Relaxed structures: ZrPtSSe3

In a sheet of ZrPtSSe3, one Zr atom in 6 was replaced by Y, In or Sn. All runs used one cell of 36 atoms, in which the atoms and the in-plane lattice relaxed.

A sheet of ZrPtSSe3, relaxed in r2SCAN:
36
Lattice="6.1564 11.1196 0 -12.3129 0 0 0 0 16.3448" pbc="T T F"
Se -10.353 0 6.632
Se -4.197 0 6.632
S -7.041 1.853 6.563
S -0.885 1.853 6.563
Se -4.197 3.707 6.632
Se 1.96 3.707 6.632
S -7.041 5.56 6.563
S -0.885 5.56 6.563
Se -4.197 7.413 6.632
Se 1.96 7.413 6.632
S -7.041 9.266 6.563
S -0.885 9.266 6.563
Pt -6.301 0 8.034
Pt -0.145 0 8.034
Pt -6.301 3.707 8.034
Pt -0.145 3.707 8.034
Pt -6.301 7.413 8.034
Pt -0.145 7.413 8.034
Zr -8.964 1.853 8.082
Zr -2.807 1.853 8.082
Zr -8.964 5.56 8.082
Zr -2.807 5.56 8.082
Zr -2.807 9.266 8.082
Zr 3.349 9.266 8.082
Se -5.303 1.853 9.389
Se 0.853 1.853 9.389
Se -5.303 5.56 9.389
Se 0.853 5.56 9.389
Se -5.303 9.266 9.389
Se 0.853 9.266 9.389
Se -8.211 0 9.807
Se -2.054 0 9.807
Se -8.211 3.707 9.807
Se -2.054 3.707 9.807
Se -2.054 7.413 9.807
Se 4.102 7.413 9.807

A sheet of ZrPtSSe3, relaxed in PBEsol:
36
Lattice="6.0338 10.9995 0 -12.0676 0 0 0 0 16.3448" pbc="T T F"
S -6.893 1.833 6.533
S -0.859 1.833 6.533
S -6.893 5.5 6.533
S -0.859 5.5 6.533
S -6.893 9.166 6.533
S -0.859 9.166 6.533
Se -10.139 0 6.642
Se -4.105 0 6.642
Se -4.105 3.666 6.642
Se 1.929 3.666 6.642
Se -4.105 7.333 6.642
Se 1.929 7.333 6.642
Pt -6.213 0 8.021
Pt -0.179 0 8.021
Pt -6.213 3.666 8.021
Pt -0.179 3.666 8.021
Pt -6.213 7.333 8.021
Pt -0.179 7.333 8.021
Zr -8.753 1.833 8.1
Zr -2.719 1.833 8.1
Zr -8.753 5.5 8.1
Zr -2.719 5.5 8.1
Zr -2.719 9.166 8.1
Zr 3.315 9.166 8.1
Se -5.199 1.833 9.37
Se 0.834 1.833 9.37
Se -5.199 5.5 9.37
Se 0.834 5.5 9.37
Se -5.199 9.166 9.37
Se 0.834 9.166 9.37
Se -8.057 0 9.841
Se -2.023 0 9.841
Se -8.057 3.666 9.841
Se -2.023 3.666 9.841
Se -2.023 7.333 9.841
Se 4.011 7.333 9.841

Y substituting for Zr in a sheet of ZrPtSSe3, 1 in 6, relaxed in r2SCAN:
36
Lattice="6.1786 11.1453 0 -12.3573 0 0 0 0 16.3448" pbc="T T F"
Se 1.878 3.893 6.529
Se -4.301 10.967 6.529
Se -4.174 0.019 6.61
S -6.959 1.858 6.617
S -0.881 1.858 6.591
Se -4.174 3.696 6.61
S -7.036 5.571 6.578
S -0.894 5.579 6.581
Se -4.217 7.37 6.624
Se 1.961 7.491 6.624
S -7.073 9.281 6.581
S -0.857 9.289 6.578
Y -9.207 1.858 7.989
Pt -6.261 3.726 8.038
Pt -6.308 7.431 8.046
Pt -0.13 7.429 8.046
Pt -0.083 11.134 8.038
Zr -2.823 1.858 8.088
Pt -0.158 3.727 8.052
Zr -8.992 5.587 8.064
Zr -2.831 5.562 8.089
Zr -2.814 9.274 8.064
Zr 3.347 9.298 8.089
Pt 6.02 11.133 8.052
Se -5.324 1.858 9.409
Se -5.304 5.6 9.425
Se 0.864 5.571 9.405
Se -5.315 9.289 9.405
Se 0.875 9.26 9.425
Se 0.723 1.858 9.5
Se -2.067 3.717 9.82
Se -8.189 3.773 9.766
Se -8.217 7.444 9.797
Se -2.038 7.416 9.797
Se -2.011 11.087 9.766
Se 4.111 11.144 9.82

Y substituting for Zr in a sheet of ZrPtSSe3, 1 in 6, relaxed in PBEsol:
36
Lattice="6.0411 11.0203 0 -12.0823 0 0 0 0 16.3448" pbc="T T F"
Se 1.848 3.869 6.531
S -6.871 5.514 6.542
S -0.83 9.179 6.542
Se -4.193 10.825 6.531
Se -4.074 0.02 6.62
S -6.795 1.837 6.567
S -0.843 1.837 6.566
Se -4.074 3.653 6.62
S -0.861 5.511 6.552
Se -4.114 7.281 6.636
Se 1.927 7.412 6.636
S -6.902 9.183 6.552
Y -8.977 1.837 7.985
Pt -6.164 3.689 8.017
Pt -0.185 3.683 8.044
Pt -6.208 7.35 8.035
Pt -0.167 7.344 8.035
Pt -0.123 11.005 8.017
Pt 5.857 11.011 8.044
Zr -2.724 1.837 8.109
Zr -8.757 5.529 8.087
Zr -2.732 5.501 8.111
Zr -2.716 9.164 8.087
Zr 3.309 9.193 8.111
Se -5.217 1.837 9.383
Se -5.198 5.53 9.408
Se 0.848 5.51 9.391
Se -5.194 9.183 9.391
Se 0.843 9.163 9.408
Se 0.702 1.837 9.5
Se -8.028 3.718 9.797
Se -2.003 7.332 9.84
Se -8.044 7.362 9.84
Se -1.987 10.976 9.797
Se -2.027 0.001 9.858
Se -2.027 3.673 9.858

In substituting for Zr in a sheet of ZrPtSSe3, 1 in 6, relaxed in r2SCAN:
36
Lattice="6.2351 11.0316 0 -12.4701 0 0 0 0 16.3448" pbc="T T F"
Se 1.85 3.811 6.511
Se -4.385 10.898 6.511
Se -4.223 0.01 6.617
S -0.943 1.839 6.556
Se -4.223 3.667 6.617
S -7.1 5.492 6.592
S -0.939 5.545 6.563
Se -4.263 7.33 6.634
Se 1.972 7.379 6.634
S -7.174 9.164 6.563
S -0.865 9.217 6.592
S -7.151 1.839 6.791
In -9.412 1.839 7.94
Pt -0.176 3.696 8.008
Pt -6.355 7.355 8.038
Pt -0.12 7.354 8.038
Pt 6.059 11.013 8.008
Zr -2.853 1.839 8.107
Pt -6.286 3.693 8.076
Zr -9.05 5.457 8.09
Zr -2.849 5.529 8.114
Zr 3.386 9.18 8.114
Zr -2.815 9.252 8.09
Pt -0.051 11.016 8.076
Se -5.321 1.839 9.45
Se 0.79 1.839 9.383
Se 0.887 5.5 9.378
Se -5.31 5.568 9.436
Se 0.925 9.141 9.436
Se -5.348 9.209 9.378
Se -8.237 0.031 9.736
Se -8.237 3.646 9.736
Se -2.055 3.686 9.82
Se -8.27 7.329 9.795
Se -2.035 7.38 9.795
Se 4.18 11.023 9.82

In substituting for Zr in a sheet of ZrPtSSe3, 1 in 6, relaxed in PBEsol:
36
Lattice="6.1222 10.911 0 -12.2444 0 0 0 0 16.3448" pbc="T T F"
S -0.918 1.819 6.532
Se 1.797 3.821 6.496
S -0.926 5.491 6.54
S -7.048 9.057 6.54
Se -4.325 10.727 6.496
Se -4.122 0.008 6.635
Se -4.122 3.629 6.635
S -6.956 5.432 6.564
S -0.834 9.116 6.564
Se -4.182 7.238 6.658
Se 1.94 7.31 6.658
S -7.007 1.819 6.765
In -9.269 1.819 7.864
Pt -0.214 3.661 7.999
Pt -6.281 7.271 8.035
Pt -0.158 7.277 8.035
Pt 5.908 10.887 7.999
Zr -2.758 1.819 8.135
Pt -6.186 3.66 8.06
Zr -8.852 5.404 8.104
Zr -2.761 5.472 8.148
Zr -2.73 9.144 8.104
Zr 3.361 9.076 8.148
Pt -0.063 10.888 8.06
Se -5.219 1.819 9.43
Se 0.767 1.819 9.367
Se 0.874 5.442 9.363
Se -5.217 5.506 9.429
Se 0.905 9.042 9.429
Se -5.248 9.106 9.363
Se -8.103 0.057 9.737
Se -8.103 3.58 9.737
Se -8.126 7.238 9.842
Se -2.004 7.31 9.842
Se -2.012 3.647 9.866
Se 4.111 10.901 9.866

Sn substituting for Zr in a sheet of ZrPtSSe3, 1 in 6, relaxed in r2SCAN:
36
Lattice="6.2126 11.1364 0 -12.4251 0 0 0 0 16.3448" pbc="T T F"
Se -4.211 0 6.63
S -0.917 1.856 6.566
Se -4.211 3.712 6.63
Se 1.904 3.785 6.569
S -7.059 5.557 6.583
S -0.891 5.572 6.572
Se -4.225 7.424 6.635
Se 1.988 7.424 6.635
S -7.103 9.276 6.572
S -0.846 9.291 6.583
Se -4.308 11.063 6.569
S -7.172 1.856 6.81
Sn -9.385 1.856 8.015
Pt -0.157 3.726 8.026
Pt -6.328 7.426 8.037
Pt -0.115 7.423 8.037
Pt 6.055 11.123 8.026
Zr -2.859 1.856 8.071
Pt -6.291 3.726 8.077
Zr -9.004 5.59 8.068
Zr -2.836 5.56 8.081
Zr -2.792 9.258 8.068
Zr 3.376 9.289 8.081
Pt -0.079 11.123 8.077
Se -5.329 1.856 9.437
Se 0.765 1.856 9.418
Se -5.307 5.604 9.413
Se 0.886 5.56 9.375
Se 0.906 9.244 9.413
Se -5.327 9.288 9.375
Se -8.264 0.037 9.706
Se -8.264 3.675 9.706
Se -2.07 3.717 9.8
Se -8.25 7.42 9.79
Se -2.038 7.428 9.79
Se 4.143 11.132 9.8

Sn substituting for Zr in a sheet of ZrPtSSe3, 1 in 6, relaxed in PBEsol:
36
Lattice="6.1013 11.0286 0 -12.2026 0 0 0 0 16.3448" pbc="T T F"
S -0.895 1.838 6.538
S -0.87 5.521 6.541
S -6.971 9.184 6.541
Se -4.115 3.679 6.65
Se 1.855 3.786 6.564
S -6.914 5.506 6.556
S -0.812 9.199 6.556
Se -4.246 10.918 6.564
Se 1.987 11.026 6.65
Se -4.141 7.351 6.653
Se 1.961 7.354 6.653
S -7.038 1.838 6.798
Sn -9.243 1.838 7.993
Pt -0.199 3.692 8.015
Pt -0.149 7.348 8.025
Pt -6.25 7.357 8.025
Pt 5.902 11.012 8.015
Zr -2.764 1.838 8.101
Pt -6.195 3.701 8.063
Zr -8.805 5.534 8.086
Zr -2.744 5.515 8.105
Zr -2.704 9.171 8.086
Zr 3.357 9.19 8.105
Pt -0.093 11.004 8.063
Se -5.23 1.838 9.411
Se 0.711 1.838 9.417
Se 0.873 5.506 9.353
Se -5.208 5.557 9.394
Se 0.894 9.148 9.394
Se -5.228 9.199 9.353
Se -8.129 0.047 9.721
Se -8.129 3.629 9.721
Se -2.039 3.687 9.841
Se -8.106 7.342 9.827
Se -2.005 7.363 9.827
Se 4.062 11.017 9.841
